Relaxed structures: Ga4TeSeS2

A uniaxial stress strained Ga4TeSeS2 along [1-100]. Positive strain is tensile. The atoms and the rest of the lattice relaxed, so that the only stress is the imposed one.

Ga4TeSeS2 (P3m1), relaxed in optB88-vdW (SIESTA):
{"group": "P3m1", "cell": {"a": 3.839, "c": 15.877}, "sites": [["Ga", "1b", "1/3", "2/3", 0.4166], ["Ga", "1b", "1/3", "2/3", 0.5726], ["Ga", "1c", "2/3", "1/3", 0.0863], ["Ga", "1c", "2/3", "1/3", 0.9315], ["S", "1c", "2/3", "1/3", 0.3523], ["S", "1c", "2/3", "1/3", 0.6376], ["Se", "1a", 0, 0, 0.1616], ["Te", "1a", 0, 0, 0.8413]]}

Ga4TeSeS2 (P3m1), -2% uniaxial strain along [1-100], relaxed in PBE+D3(BJ) (GPAW):
{"group": "Cm", "cell": {"a": 6.41, "b": 3.798, "c": 15.81, "beta": 90.0}, "sites": [["Ga", "2a", 0.1677, 0.5, 0.0696], ["Ga", "2a", 0.1697, 0.5, 0.9153], ["Ga", "2a", 0.3283, 0, 0.4261], ["Ga", "2a", 0.3283, 0, 0.5817], ["S", "2a", 0.164, 0.5, 0.3608], ["S", "2a", 0.1641, 0.5, 0.6464], ["Se", "2a", 0.0059, 0, 0.8395], ["Te", "2a", 0.0053, 0, 0.1607]]}

Ga4TeSeS2 (P3m1), -2% uniaxial strain along [1-100], relaxed in optB88-vdW (SIESTA):
{"group": "Cm", "cell": {"a": 6.517, "b": 3.865, "c": 15.962, "beta": 90.03}, "sites": [["Ga", "2a", 0.1683, 0.5, 0.9319], ["Ga", "2a", 0.1718, 0.5, 0.0859], ["Ga", "2a", 0.3272, 0, 0.4172], ["Ga", "2a", 0.3273, 0, 0.5724], ["S", "2a", 0.1625, 0.5, 0.3525], ["S", "2a", 0.1627, 0.5, 0.6377], ["Se", "2a", 0.0077, 0, 0.1613], ["Te", "2a", 0.0059, 0, 0.8412]]}

Ga4TeSeS2 (P3m1), -1% uniaxial strain along [1-100], relaxed in PBE+D3(BJ) (GPAW):
{"group": "Cm", "cell": {"a": 6.475, "b": 3.786, "c": 15.774, "beta": 90.01}, "sites": [["Ga", "2a", 0.1665, 0.5, 0.0698], ["Ga", "2a", 0.1674, 0.5, 0.9152], ["Ga", "2a", 0.3317, 0, 0.4259], ["Ga", "2a", 0.3317, 0, 0.5818], ["S", "2a", 0.1661, 0.5, 0.3609], ["S", "2a", 0.1662, 0.5, 0.6463], ["Se", "2a", 0.0021, 0, 0.8395], ["Te", "2a", 0.0018, 0, 0.1605]]}

Ga4TeSeS2 (P3m1), -1% uniaxial strain along [1-100], relaxed in optB88-vdW (SIESTA):
{"group": "Cm", "cell": {"a": 6.584, "b": 3.851, "c": 15.925, "beta": 90.03}, "sites": [["Ga", "2a", 0.1673, 0.5, 0.9319], ["Ga", "2a", 0.1678, 0.5, 0.0862], ["Ga", "2a", 0.331, 0, 0.4168], ["Ga", "2a", 0.3315, 0, 0.5723], ["S", "2a", 0.1652, 0.5, 0.3523], ["S", "2a", 0.1657, 0.5, 0.6375], ["Se", "2a", 0.0023, 0, 0.1616], ["Te", "2a", 0.0026, 0, 0.8415]]}

Ga4TeSeS2 (P3m1), +1% uniaxial strain along [1-100], relaxed in PBE+D3(BJ) (GPAW):
{"group": "Cm", "cell": {"a": 6.606, "b": 3.767, "c": 15.697, "beta": 90.0}, "sites": [["Ga", "2a", 0.1652, 0.5, 0.4255], ["Ga", "2a", 0.1652, 0.5, 0.5823], ["Ga", "2a", 0.3331, 0, 0.0702], ["Ga", "2a", 0.334, 0, 0.9147], ["S", "2a", 0.3328, 0, 0.3611], ["S", "2a", 0.3328, 0, 0.6461], ["Se", "2a", 0.0019, 0, 0.8395], ["Te", "2a", 0.0016, 0, 0.1604]]}

Ga4TeSeS2 (P3m1), +1% uniaxial strain along [1-100], relaxed in optB88-vdW (SIESTA):
{"group": "Cm", "cell": {"a": 6.717, "b": 3.829, "c": 15.857, "beta": 90.01}, "sites": [["Ga", "2a", 0.1626, 0.5, 0.4165], ["Ga", "2a", 0.1626, 0.5, 0.5728], ["Ga", "2a", 0.3357, 0, 0.9314], ["Ga", "2a", 0.3368, 0, 0.0865], ["S", "2a", 0.3301, 0, 0.3525], ["S", "2a", 0.3302, 0, 0.6375], ["Se", "2a", 0.0045, 0, 0.1615], ["Te", "2a", 0.0042, 0, 0.8414]]}

Ga4TeSeS2 (P3m1), +2% uniaxial strain along [1-100], relaxed in PBE+D3(BJ) (GPAW):
{"group": "Cm", "cell": {"a": 6.671, "b": 3.758, "c": 15.661, "beta": 90.0}, "sites": [["Ga", "2a", 0.1629, 0.5, 0.4254], ["Ga", "2a", 0.1629, 0.5, 0.5826], ["Ga", "2a", 0.3337, 0, 0.0703], ["Ga", "2a", 0.3355, 0, 0.9144], ["S", "2a", 0.3314, 0, 0.3613], ["S", "2a", 0.3315, 0, 0.646], ["Se", "2a", 0.0046, 0, 0.8395], ["Te", "2a", 0.004, 0, 0.1605]]}

Ga4TeSeS2 (P3m1), +2% uniaxial strain along [1-100], relaxed in optB88-vdW (SIESTA):
{"group": "Cm", "cell": {"a": 6.783, "b": 3.819, "c": 15.817, "beta": 90.03}, "sites": [["Ga", "2a", 0.1616, 0.5, 0.4269], ["Ga", "2a", 0.1617, 0.5, 0.5837], ["Ga", "2a", 0.3356, 0, 0.0688], ["Ga", "2a", 0.3368, 0, 0.9132], ["S", "2a", 0.3296, 0, 0.3625], ["S", "2a", 0.3299, 0, 0.6473], ["Se", "2a", 0.0055, 0, 0.8386], ["Te", "2a", 0.006, 0, 0.1589]]}

Ga4TeSeS2 (P3m1), +2% uniaxial strain along [1-100], other dimensions held, relaxed in PBE+D3(BJ) (GPAW):
{"group": "Cm", "cell": {"a": 6.671, "b": 3.776, "c": 15.736, "beta": 90.0}, "sites": [["Ga", "2a", 0.1645, 0.5, 0.4256], ["Ga", "2a", 0.1645, 0.5, 0.5822], ["Ga", "2a", 0.3329, 0, 0.0701], ["Ga", "2a", 0.3343, 0, 0.9148], ["S", "2a", 0.3326, 0, 0.3621], ["S", "2a", 0.3326, 0, 0.6452], ["Se", "2a", 0.0029, 0, 0.8404], ["Te", "2a", 0.0025, 0, 0.1596]]}

Ga4TeSeS2 (P3m1), +2% uniaxial strain along [1-100], other dimensions held, relaxed in optB88-vdW (SIESTA):
{"group": "Cm", "cell": {"a": 6.783, "b": 3.84, "c": 15.876, "beta": 90.0}, "sites": [["Ga", "2a", 0.1621, 0.5, 0.4273], ["Ga", "2a", 0.1621, 0.5, 0.5836], ["Ga", "2a", 0.3354, 0, 0.0685], ["Ga", "2a", 0.3368, 0, 0.9133], ["S", "2a", 0.33, 0, 0.3632], ["S", "2a", 0.33, 0, 0.6469], ["Se", "2a", 0.0052, 0, 0.8391], ["Te", "2a", 0.0051, 0, 0.158]]}
